Relaxed structures: YScNb2Ge2

One point defect at a time was put into YScNb2Ge2: Ge vacancy (next to 4 Nb, 1 Sc and 4 Y); Sc-on-Y antisite; H interstitial. The perfect cell has 24 atoms. Its lattice was held, and the atoms relaxed.

YScNb2Ge2 (P4mm), relaxed in PBEsol (GPAW):
{"group": "P4mm", "cell": {"a": 3.931, "c": 7.588}, "sites": [["Ge", "1a", 0, 0, 0.6157], ["Ge", "1b", 0.5, 0.5, 0.1067], ["Nb", "2c", 0, 0.5, 0.3617], ["Sc", "1b", 0.5, 0.5, 0.7043], ["Y", "1a", 0, 0, 0.0008]]}

A neutral Ge vacancy (next to 4 Nb, 1 Sc and 4 Y) in YScNb2Ge2 (P4mm), 24-atom cell, relaxed in r2SCAN (VASP):
{"group": "I4mm", "cell": {"a": 7.955, "c": 15.287}, "sites": [["Ge", "2a", 0, 0, 0.1988], ["Ge", "4b", 0, 0.5, 0.1969], ["Ge", "8c", 0.2488, 0.2488, 0.4421], ["Nb", "8d", 0, 0.2492, 0.5679], ["Nb", "8d", 0, 0.2501, 0.0692], ["Sc", "2a", 0, 0, 0.3982], ["Sc", "2a", 0, 0, 0.9075], ["Sc", "4b", 0, 0.5, 0.3986], ["Y", "8c", 0.244, 0.244, 0.7473]]}

A neutral Ge vacancy (next to 4 Nb, 1 Sc and 4 Y) in YScNb2Ge2 (P4mm), 24-atom cell, relaxed in PBEsol (GPAW):
{"group": "I4mm", "cell": {"a": 7.861, "c": 15.176}, "sites": [["Ge", "2a", 0, 0, 0.1992], ["Ge", "4b", 0, 0.5, 0.197], ["Ge", "8c", 0.2484, 0.2484, 0.4421], ["Nb", "8d", 0, 0.2484, 0.5684], ["Nb", "8d", 0, 0.2502, 0.0694], ["Sc", "2a", 0, 0, 0.3965], ["Sc", "2a", 0, 0, 0.9065], ["Sc", "4b", 0, 0.5, 0.3973], ["Y", "8c", 0.2435, 0.2435, 0.7479]]}

A neutral Sc-on-Y antisite in YScNb2Ge2 (P4mm), 24-atom cell, relaxed in r2SCAN (VASP):
{"group": "I4mm", "cell": {"a": 7.955, "c": 15.287}, "sites": [["Ge", "2a", 0, 0, 0.1886], ["Ge", "2a", 0, 0, 0.6927], ["Ge", "4b", 0, 0.5, 0.1927], ["Ge", "8c", 0.2472, 0.2472, 0.9477], ["Nb", "8d", 0, 0.2491, 0.82], ["Nb", "8d", 0, 0.2495, 0.3189], ["Sc", "2a", 0, 0, 0.9936], ["Sc", "8c", 0.25, 0.25, 0.1486], ["Y", "2a", 0, 0, 0.4988], ["Y", "4b", 0, 0.5, 0.4993]]}

A neutral Sc-on-Y antisite in YScNb2Ge2 (P4mm), 24-atom cell, relaxed in PBEsol (GPAW):
{"group": "I4mm", "cell": {"a": 7.861, "c": 15.176}, "sites": [["Ge", "2a", 0, 0, 0.1886], ["Ge", "2a", 0, 0, 0.6922], ["Ge", "4b", 0, 0.5, 0.1927], ["Ge", "8c", 0.2469, 0.2469, 0.9481], ["Nb", "8d", 0, 0.2492, 0.82], ["Nb", "8d", 0, 0.2494, 0.3191], ["Sc", "2a", 0, 0, 0.9952], ["Sc", "8c", 0.2496, 0.2496, 0.1473], ["Y", "2a", 0, 0, 0.4991], ["Y", "4b", 0, 0.5, 0.0001]]}

A neutral H interstitial in YScNb2Ge2 (P4mm), 24-atom cell, relaxed in r2SCAN (VASP):
25
Lattice="0 7.9553 0 -7.9553 0 0 3.9776 3.9776 7.6437" pbc="T T T"
Y 0 0.063 0.001
Y 0 3.914 0.001
H 0 1.989 1.174
Sc -6.082 1.989 2.251
Sc -1.873 1.989 2.251
Sc -5.956 5.966 2.271
Sc -1.999 5.966 2.271
Ge -3.978 3.957 2.926
Ge -3.978 7.976 2.926
Ge 0 4.038 2.987
Ge 0 7.895 2.987
Nb -2.001 3.967 4.878
Nb 2.001 3.967 4.878
Nb -3.978 5.966 4.866
Nb 0 5.966 4.885
Nb -2.001 7.966 4.878
Nb 2.001 7.966 4.878
Nb -3.978 9.944 4.865
Nb 0 9.944 4.88
Ge -1.952 5.966 6.776
Ge 1.952 5.966 6.776
Ge -2.009 9.944 6.833
Ge 2.009 9.944 6.833
Y 0 3.971 7.627
Y 0 7.962 7.627

A neutral H interstitial in YScNb2Ge2 (P4mm), 24-atom cell, relaxed in PBEsol (GPAW):
25
Lattice="0 7.8613 0 -7.8613 0 0 3.9306 3.9306 7.5882" pbc="T T T"
Y 0 0.051 0.008
Y 0 3.88 0.008
H 0 1.965 1.171
Sc -5.991 1.965 2.217
Sc -1.871 1.965 2.217
Sc -5.888 5.896 2.236
Sc -1.973 5.896 2.236
Ge -3.931 3.911 2.905
Ge -3.931 7.881 2.905
Ge 0 3.983 2.955
Ge 0 7.809 2.955
Nb -1.976 3.92 4.843
Nb 1.976 3.92 4.843
Nb -3.931 5.896 4.835
Nb 0 5.896 4.85
Nb -1.976 7.871 4.843
Nb 1.976 7.871 4.843
Nb -3.931 9.827 4.837
Nb 0 9.827 4.846
Ge -1.935 5.896 6.74
Ge 1.935 5.896 6.74
Ge -1.981 9.827 6.788
Ge 1.981 9.827 6.788
Y 0 7.865 7.584
Y 0 11.788 7.584
